Cubic Sc3ZrO from first principles

Sc3ZrO was modelled from Y3ZrO (Pm-3m) by replacing Y by Sc.

VASP relaxed the cell in r2SCAN, with PBE PAW potentials (O, Sc_sv, Zr_sv), a 520 eV cutoff, Gaussian smearing of 0.1 eV. A copy was also relaxed with PBEsol (VASP).

Computing times, on virtual CPUs of a shared Intel Xeon server
Method | k-points | One run
r2SCAN (VASP) | 8×8×8 | 1.9 min on 1 CPU
PBEsol (VASP) | 8×8×8 | 40 s on 1 CPU
OFR2 (VASP) | 8×8×8 | 61 s on 1 CPU
rSCAN (VASP) | 8×8×8 | 2.4 min on 1 CPU
HSE06 (VASP) | 8×8×8 | 5.7 min on 16 CPUs
HSE12 (VASP) | 8×8×8 | 6.1 min on 16 CPUs
One run is the wall time to compute the 5-atom cell from scratch, at fixed geometry with those k-points, plus any analysis of its bands, orbitals and charges, which differs between methods. HSE06 (VASP) takes its exact exchange from every second k-point along each axis. HSE12 (VASP) takes its exact exchange from every second k-point along each axis.

The thermal expansion is from quasi-harmonic theory to first order, for the perfect crystal. Against 74 measured crystals, r2SCAN's mean coefficient was typically 10% off, and one time in ten 30% or more. PBEsol's was no worse, at 9% and 21%. The phonons were computed in supercells, with k-meshes of their own and a smearing of 0.3 eV. The learned potential's expansion is only a rough guide: typically 10% off PBEsol's, and at times a third or more. A metal's electrons add a small part, which the learned potential leaves out. The heat capacity is that of harmonic phonons and any free electrons at the static lattice, with the work of expansion. Against 65 measured crystals, the heat capacity in r2SCAN or PBEsol was typically 1.5% off, and one time in ten 5% or more.

The crystal is cubic (Pm-3m). Its primitive cell in extended XYZ format, in Å:
5
Lattice="4.5293 0 0 0 4.5293 0 0 0 4.5293" pbc="T T T"
O 2.265 2.265 2.265
Sc 0 2.265 2.265
Sc 2.265 0 2.265
Sc 2.265 2.265 0
Zr 0 0 0

At 0 K, r2SCAN finds no imaginary vibration at the zone centre.

Property | r2SCAN | PBEsol
Formation energy (eV/atom) | −1.188 | −1.178
Volume per atom (Å³) | 18.58 | 17.82
Mean linear thermal expansion coefficient at 300 K (10⁻⁶/K) | 10.7 | 10.5
Heat capacity at constant pressure at 300 K (J/(K·mol of atoms)) | 24.2 | 24.0

It has no band gap in r2SCAN, and the states at the Fermi level are mainly Sc d and Zr d. It has none in HSE06 or HSE12 either. LDA in the program GPAW has no result, as it didn't converge within the allowed steps.